Relaxed structures: Mg2LaSnGe

Films of Mg2LaSnGe with (100) faces were cut to different thicknesses. Each has the bulk's composition, and bare surfaces. The in-plane lattice was held at the bulk's, and all atoms relaxed.

Mg2LaSnGe (I4mm), relaxed in r2SCAN:
{"group": "I4mm", "cell": {"a": 4.468, "c": 12.306}, "sites": [["Ge", "2a", 0, 0, 0.3905], ["La", "2a", 0, 0, 0.9995], ["Mg", "4b", 0, 0.5, 0.2608], ["Sn", "2a", 0, 0, 0.6123]]}

The (100) surface of Mg2LaSnGe (I4mm), 6.6 Å film, relaxed in PBEsol:
15
Lattice="12.2991 0 0 0 4.4125 0 0 0 17.4126" pbc="T T F"
Sn 1.358 2.206 6.297
Mg 3.149 0 6.372
Mg 9.573 0 6.375
Ge 11.037 2.206 6.615
La 6.038 2.206 6.823
La 0.014 0 8.706
Ge 4.733 0 8.706
Sn 7.557 0 8.706
Mg 2.959 2.206 8.706
Mg 9.397 2.206 8.706
La 6.038 2.206 10.59
Ge 11.037 2.206 10.798
Mg 3.149 0 11.041
Mg 9.573 0 11.037
Sn 1.358 2.206 11.116

The (100) surface of Mg2LaSnGe (I4mm), 6.6 Å film, relaxed in r2SCAN:
15
Lattice="12.3053 0 0 0 4.4681 0 0 0 17.4126" pbc="T T F"
Sn 1.35 2.234 6.222
Mg 3.053 0 6.331
Mg 9.69 0 6.33
Ge 11.062 2.234 6.495
La 5.982 2.234 6.966
La 0.031 0 8.706
Ge 4.511 0 8.706
Sn 7.789 0 8.706
Mg 2.822 2.234 8.706
Mg 9.587 2.234 8.706
La 5.982 2.234 10.446
Ge 11.062 2.234 10.918
Mg 3.053 0 11.082
Mg 9.69 0 11.083
Sn 1.35 2.234 11.19

The (100) surface of Mg2LaSnGe (I4mm), 8.8 Å film, relaxed in PBEsol:
20
Lattice="12.2991 0 0 0 4.4125 0 0 0 19.6188" pbc="T T F"
Mg 3.061 0 6.12
Sn 1.275 2.206 6.175
Mg 9.513 0 6.508
La 6.174 2.206 6.831
Ge 10.959 2.206 6.79
Ge 4.784 0 8.358
Mg 3.093 2.206 8.46
La 0.06 0 8.59
Sn 7.583 0 8.763
Mg 9.43 2.206 8.942
Mg 3.281 0 10.677
Sn 1.434 2.206 10.856
La 6.209 2.206 11.029
Mg 9.242 0 11.159
Ge 10.933 2.206 11.261
La 0.024 0 12.788
Ge 4.809 0 12.829
Mg 3.364 2.206 13.111
Sn 7.424 0 13.443
Mg 9.211 2.206 13.499

The (100) surface of Mg2LaSnGe (I4mm), 11.0 Å film, relaxed in PBEsol:
25
Lattice="12.2991 0 0 0 4.4125 0 0 0 21.8251" pbc="T T F"
Sn 1.343 2.206 6.235
Mg 3.102 0 6.395
Mg 9.569 0 6.395
Ge 11.017 2.206 6.611
La 6.05 2.206 6.886
Mg 3.056 2.206 8.613
Ge 4.793 0 8.672
Sn 7.574 0 8.679
La 12.28 0 8.665
Mg 9.407 2.206 8.721
Mg 3.203 0 10.913
Mg 9.405 0 10.913
Sn 1.373 2.206 10.913
La 6.128 2.206 10.913
Ge 11.009 2.206 10.913
Sn 7.574 0 13.146
Mg 9.407 2.206 13.104
Ge 4.793 0 13.153
La 12.28 0 13.16
Mg 3.056 2.206 13.212
La 6.05 2.206 14.939
Ge 11.017 2.206 15.214
Mg 3.102 0 15.43
Mg 9.569 0 15.43
Sn 1.343 2.206 15.59

The (100) surface of Mg2LaSnGe (I4mm), 11.0 Å film, relaxed in r2SCAN:
25
Lattice="12.3053 0 0 0 4.4681 0 0 0 21.8251" pbc="T T F"
Sn 1.348 2.234 6.191
Mg 3.061 0 6.384
Mg 9.626 0 6.353
Ge 11.02 2.234 6.556
La 6.044 2.234 6.846
Ge 4.764 0 8.641
Sn 7.608 0 8.622
La 12.295 0 8.647
Mg 3.049 2.234 8.605
Mg 9.425 2.234 8.694
Mg 3.198 0 10.913
Mg 9.394 0 10.913
Sn 1.381 2.234 10.913
La 6.147 2.234 10.913
Ge 10.983 2.234 10.913
Mg 9.425 2.234 13.131
Ge 4.764 0 13.184
Sn 7.608 0 13.203
La 12.295 0 13.178
Mg 3.049 2.234 13.22
La 6.044 2.234 14.979
Ge 11.02 2.234 15.269
Mg 3.061 0 15.441
Mg 9.626 0 15.472
Sn 1.348 2.234 15.634

The (100) surface of Mg2LaSnGe (I4mm), 13.2 Å film, relaxed in PBEsol:
30
Lattice="12.2991 0 0 0 4.4125 0 0 0 24.0314" pbc="T T F"
Sn 1.353 2.206 6.195
Mg 3.105 0 6.38
Mg 9.614 0 6.388
Ge 11.044 2.206 6.673
La 6.022 2.206 6.838
Ge 4.799 0 8.633
Sn 7.593 0 8.612
Mg 3.041 2.206 8.607
La 12.259 0 8.735
Mg 9.412 2.206 8.757
Mg 3.194 0 10.852
Mg 9.366 0 10.917
Sn 1.367 2.206 10.944
La 6.132 2.206 10.895
Ge 10.97 2.206 11.003
Ge 4.821 0 13.028
Sn 7.517 0 13.087
La 12.281 0 13.137
Mg 3.217 2.206 13.114
Mg 9.344 2.206 13.179
Mg 3.263 0 15.274
La 6.109 2.206 15.296
Mg 9.191 0 15.425
Sn 1.443 2.206 15.419
Ge 10.949 2.206 15.399
La 12.172 0 17.193
Ge 4.894 0 17.358
Mg 3.464 2.206 17.643
Mg 9.254 2.206 17.651
Sn 7.502 0 17.836

The (100) surface of Mg2LaSnGe (I4mm), 13.2 Å film, relaxed in r2SCAN:
30
Lattice="12.3053 0 0 0 4.4681 0 0 0 24.0314" pbc="T T F"
Sn 1.4 2.234 6.167
Mg 9.72 0 6.292
Mg 3.074 0 6.404
Ge 11.081 2.234 6.581
La 5.983 2.234 6.792
Sn 7.653 0 8.48
Ge 4.768 0 8.64
Mg 3.017 2.234 8.638
La 12.285 0 8.692
Mg 9.448 2.234 8.686
Mg 3.16 0 10.869
Mg 9.351 0 10.868
La 6.104 2.234 10.867
Sn 1.351 2.234 10.977
Ge 10.926 2.234 10.983
Ge 4.774 0 13.049
Sn 7.504 0 13.054
La 12.257 0 13.164
Mg 3.198 2.234 13.163
Mg 9.312 2.234 13.162
Mg 3.295 0 15.345
La 6.132 2.234 15.339
Mg 9.169 0 15.394
Ge 10.921 2.234 15.391
Sn 1.501 2.234 15.551
La 12.136 0 17.239
Ge 4.929 0 17.451
Mg 9.226 2.234 17.627
Mg 3.567 2.234 17.74
Sn 7.553 0 17.864
